Relaxed structures: KAgHgS2

Biaxial strain was applied to KAgHgS2 in the (010) plane. Positive strain is tensile. Indices refer to the conventional cell of the ordered crystal (C2/m). The atoms and the rest of the lattice relaxed, so that the only stress is the imposed one.

KAgHgS2 (C2/m), relaxed in PBEsol (VASP):
{"group": "C2/m", "cell": {"a": 14.92, "b": 4.154, "c": 8.833, "beta": 106.26}, "sites": [["Ag", "4i", 0.114, 0, 0.5486], ["Hg", "4i", 0.0346, 0.5, 0.7446], ["K", "4i", 0.2088, 0, 0.2111], ["S", "4i", 0.1297, 0.5, 0.4048], ["S", "4i", 0.1316, 0, 0.8398]]}

KAgHgS2 (C2/m), relaxed in r2SCAN (VASP):
{"group": "C2/m", "cell": {"a": 15.316, "b": 4.193, "c": 8.694, "beta": 105.26}, "sites": [["Ag", "4i", 0.1093, 0, 0.5466], ["Hg", "4i", 0.03, 0.5, 0.7592], ["K", "4i", 0.2188, 0, 0.2181], ["S", "4i", 0.1257, 0, 0.8458], ["S", "4i", 0.1279, 0.5, 0.3983]]}

KAgHgS2 (C2/m), -3% biaxial strain in the (010) plane, relaxed in HSE06 (VASP):
{"group": "C2/m", "cell": {"a": 15.36, "b": 4.246, "c": 8.615, "beta": 107.55}, "sites": [["Ag", "4i", 0.1167, 0, 0.5371], ["Hg", "4i", 0.0328, 0.5, 0.7598], ["K", "4i", 0.2165, 0, 0.2127], ["S", "4i", 0.1267, 0, 0.8359], ["S", "4i", 0.1294, 0.5, 0.3896]]}

KAgHgS2 (C2/m), -3% biaxial strain in the (010) plane, relaxed in PBEsol (VASP):
{"group": "C2/m", "cell": {"a": 14.47, "b": 4.214, "c": 8.568, "beta": 106.24}, "sites": [["Ag", "4i", 0.1137, 0, 0.5478], ["Hg", "4i", 0.0328, 0.5, 0.7528], ["K", "4i", 0.211, 0, 0.2142], ["S", "4i", 0.1289, 0, 0.8464], ["S", "4i", 0.1348, 0.5, 0.4097]]}

KAgHgS2 (C2/m), -3% biaxial strain in the (010) plane, relaxed in r2SCAN (VASP):
{"group": "C2/m", "cell": {"a": 14.856, "b": 4.255, "c": 8.434, "beta": 105.26}, "sites": [["Ag", "4i", 0.1087, 0, 0.5447], ["Hg", "4i", 0.0281, 0.5, 0.7701], ["K", "4i", 0.2221, 0, 0.2213], ["S", "4i", 0.123, 0, 0.8521], ["S", "4i", 0.1323, 0.5, 0.4022]]}

KAgHgS2 (C2/m), -1.5% biaxial strain in the (010) plane, relaxed in HSE06 (VASP):
{"group": "C2/m", "cell": {"a": 15.598, "b": 4.214, "c": 8.748, "beta": 107.55}, "sites": [["Ag", "4i", 0.1177, 0, 0.5371], ["Hg", "4i", 0.0337, 0.5, 0.7555], ["K", "4i", 0.2143, 0, 0.2094], ["S", "4i", 0.1268, 0.5, 0.3859], ["S", "4i", 0.1283, 0, 0.8317]]}

KAgHgS2 (C2/m), -1.5% biaxial strain in the (010) plane, relaxed in PBEsol (VASP):
{"group": "C2/m", "cell": {"a": 14.694, "b": 4.183, "c": 8.701, "beta": 106.24}, "sites": [["Ag", "4i", 0.1138, 0, 0.5485], ["Hg", "4i", 0.0336, 0.5, 0.7485], ["K", "4i", 0.21, 0, 0.2128], ["S", "4i", 0.1302, 0, 0.8435], ["S", "4i", 0.1323, 0.5, 0.4076]]}

KAgHgS2 (C2/m), -1.5% biaxial strain in the (010) plane, relaxed in r2SCAN (VASP):
{"group": "C2/m", "cell": {"a": 15.086, "b": 4.223, "c": 8.565, "beta": 105.26}, "sites": [["Ag", "4i", 0.1089, 0, 0.5462], ["Hg", "4i", 0.0289, 0.5, 0.7644], ["K", "4i", 0.2206, 0, 0.2201], ["S", "4i", 0.1242, 0, 0.8495], ["S", "4i", 0.1302, 0.5, 0.4009]]}

KAgHgS2 (C2/m), +1.5% biaxial strain in the (010) plane, relaxed in HSE06 (VASP):
{"group": "C2/m", "cell": {"a": 16.073, "b": 4.154, "c": 9.015, "beta": 107.55}, "sites": [["Ag", "4i", 0.1192, 0, 0.534], ["Hg", "4i", 0.037, 0.5, 0.7487], ["K", "4i", 0.2087, 0, 0.2007], ["S", "4i", 0.12, 0.5, 0.3753], ["S", "4i", 0.1327, 0, 0.8212]]}

KAgHgS2 (C2/m), +1.5% biaxial strain in the (010) plane, relaxed in PBEsol (VASP):
{"group": "C2/m", "cell": {"a": 15.142, "b": 4.127, "c": 8.966, "beta": 106.24}, "sites": [["Ag", "4i", 0.1144, 0, 0.5481], ["Hg", "4i", 0.0359, 0.5, 0.7409], ["K", "4i", 0.2074, 0, 0.209], ["S", "4i", 0.1268, 0.5, 0.4013], ["S", "4i", 0.1333, 0, 0.8354]]}

KAgHgS2 (C2/m), +1.5% biaxial strain in the (010) plane, relaxed in r2SCAN (VASP):
{"group": "C2/m", "cell": {"a": 15.545, "b": 4.164, "c": 8.826, "beta": 105.26}, "sites": [["Ag", "4i", 0.1103, 0, 0.5462], ["Hg", "4i", 0.0314, 0.5, 0.7544], ["K", "4i", 0.2167, 0, 0.215], ["S", "4i", 0.1253, 0.5, 0.3945], ["S", "4i", 0.1276, 0, 0.8409]]}

KAgHgS2 (C2/m), +3% biaxial strain in the (010) plane, relaxed in HSE06 (VASP):
{"group": "C2/m", "cell": {"a": 16.31, "b": 4.126, "c": 9.148, "beta": 107.55}, "sites": [["Ag", "4i", 0.1191, 0, 0.5314], ["Hg", "4i", 0.039, 0.5, 0.7458], ["K", "4i", 0.2058, 0, 0.1968], ["S", "4i", 0.1162, 0.5, 0.3696], ["S", "4i", 0.1352, 0, 0.8154]]}

KAgHgS2 (C2/m), +3% biaxial strain in the (010) plane, relaxed in PBEsol (VASP):
{"group": "C2/m", "cell": {"a": 15.365, "b": 4.101, "c": 9.098, "beta": 106.24}, "sites": [["Ag", "4i", 0.1151, 0, 0.5466], ["Hg", "4i", 0.0374, 0.5, 0.7371], ["K", "4i", 0.2056, 0, 0.2065], ["S", "4i", 0.1237, 0.5, 0.3968], ["S", "4i", 0.1353, 0, 0.8301]]}

KAgHgS2 (C2/m), +3% biaxial strain in the (010) plane, relaxed in r2SCAN (VASP):
{"group": "C2/m", "cell": {"a": 15.775, "b": 4.137, "c": 8.956, "beta": 105.26}, "sites": [["Ag", "4i", 0.1115, 0, 0.5448], ["Hg", "4i", 0.0332, 0.5, 0.7498], ["K", "4i", 0.214, 0, 0.2111], ["S", "4i", 0.1223, 0.5, 0.3896], ["S", "4i", 0.13, 0, 0.8352]]}

KAgHgS2 (C2/m), +3% biaxial strain in the (010) plane, other dimensions held, relaxed in HSE06 (VASP):
{"group": "C2/m", "cell": {"a": 16.31, "b": 4.184, "c": 9.148, "beta": 107.55}, "sites": [["Ag", "4i", 0.1181, 0, 0.5288], ["Hg", "4i", 0.0401, 0.5, 0.745], ["K", "4i", 0.2059, 0, 0.1986], ["S", "4i", 0.1155, 0.5, 0.371], ["S", "4i", 0.1345, 0, 0.814]]}

KAgHgS2 (C2/m), +3% biaxial strain in the (010) plane, other dimensions held, relaxed in PBEsol (VASP):
{"group": "C2/m", "cell": {"a": 15.365, "b": 4.154, "c": 9.098, "beta": 106.24}, "sites": [["Ag", "4i", 0.1136, 0, 0.5441], ["Hg", "4i", 0.039, 0.5, 0.737], ["K", "4i", 0.206, 0, 0.2092], ["S", "4i", 0.1225, 0.5, 0.3978], ["S", "4i", 0.135, 0, 0.8289]]}

KAgHgS2 (C2/m), +3% biaxial strain in the (010) plane, other dimensions held, relaxed in r2SCAN (VASP):
{"group": "C2/m", "cell": {"a": 15.775, "b": 4.193, "c": 8.956, "beta": 105.26}, "sites": [["Ag", "4i", 0.111, 0, 0.5417], ["Hg", "4i", 0.0349, 0.5, 0.7489], ["K", "4i", 0.2136, 0, 0.2121], ["S", "4i", 0.1213, 0.5, 0.3898], ["S", "4i", 0.1299, 0, 0.833]]}
